Relaxed structures: ZrO2

The crystal structure of ZrO2 was changed from fluorite to Pca21, rutile, P42/nmc or P21/c. The composition was held, and the atoms and the lattice relaxed within each structure's symmetry.

ZrO2 (Fm-3m), unstable to distortion according to a learned potential, relaxed in r2SCAN+rVV10 (our DFT code):
{"group": "Fm-3m", "cell": {"a": 5.079}, "sites": [["O", "8c", 0.25, 0.25, 0.25], ["Zr", "4a", 0, 0, 0]]}

ZrO2 (Pca21), relaxed in LDA (CP2K):
{"group": "Pca2_1", "cell": {"a": 5.21, "b": 5.015, "c": 5.028}, "sites": [["O", "4a", 0.1318, 0.0723, 0.8793], ["O", "4a", 0.2342, 0.5391, 0.4904], ["Zr", "4a", 0.0314, 0.2675, 0.2433]]}

ZrO2 (P42/mnm), relaxed in r2SCAN+rVV10 (our DFT code):
{"group": "P4_2/mnm", "cell": {"a": 4.855, "c": 3.255}, "sites": [["O", "4f", 0.1943, 0.8057, 0.5], ["Zr", "2a", 0, 0, 0]]}
